Cubic V3Ni2Ge from first principles

The starting structure is that of Ta3Ni2Si (Fd-3m), with Ta replaced by V, and Si replaced by Ge.

VASP relaxed the atoms and the lattice in PBE, with PBE PAW potentials (V_pv, Ni_pv, Ge_d), a 520 eV cutoff, Gaussian smearing of 0.1 eV and 4×4×4 k-points along the computed cell's own vectors. The spins are collinear and spin–orbit coupling is left out, so no moment has an orbital part. An atom's moment is the part within a sphere round it, so the atoms' moments needn't add up to the cell's. In a test, such moments on V to Ni lay typically 0.2 to 0.4 μB from measured ordered moments. In a test, a search of spin orders like the one below ended with antiparallel spins for three in four known antiferromagnets, and with parallel ones for seven in eight ferromagnets.

Computing times, on virtual CPUs of a shared Intel Xeon server
Method | k-points | Work | Runs | Total CPU time
PBE (VASP) | 4×4×4 | 1 cell of 24 atoms, relaxed | 9 | 8.8 h
A total includes any relaxation, mostly from another method's geometry, and further runs for band edges, spin states, other properties or references, whose cells and meshes can differ.

A machine-learned potential finds that the relaxed structure, once disturbed, distorts and gains about 34 meV per atom or more. The PBE formation energy is against the pure elements, each relaxed by the same method, and has no fitted corrections. In a test on known compounds, such values lay typically 0.05 eV per atom from measured enthalpies, and over 0.18 in one case of ten. It doesn't show whether the crystal is stable against other compounds.

The crystal is cubic, Fd-3m (No. 227, origin choice 1), with a = 10.769 Å. These and the sites are of the conventional cell, and the computed one has 24 atoms.

Element | Site | Position | Spin moment in PBE (μB)
V | 48f | 0, 0, 0.3139 | 0.90
Ni | 32e | 0.1616, 0.1616, 0.3384 | 0.29
Ge | 16c | 0.1250, 0.1250, 0.1250 | −0.03

Property | Method and value
Net spin moment of the 24-atom cell | PBE gives 14.37 μB
Formation energy | PBE gives −0.139 eV/atom
Volume | PBE gives 13.01 Å³ per atom

In PBE the state given has parallel spins, and no gap or one of under 0.1 eV. Its spins started with sizes of 2.5 μB on V and 1.5 μB on Ni. The crystal was first relaxed from a start with parallel spins, and two other patterns of signs were then tried at that geometry. The first state is the one given. The nearest other had antiparallel spins that cancel, and lay 25 meV per atom of V above it. An order that wasn't tried may lie lower. The relaxation kept the symmetry of the atoms and their starting spins. Any distortions of under 0.02 Å were then averaged out.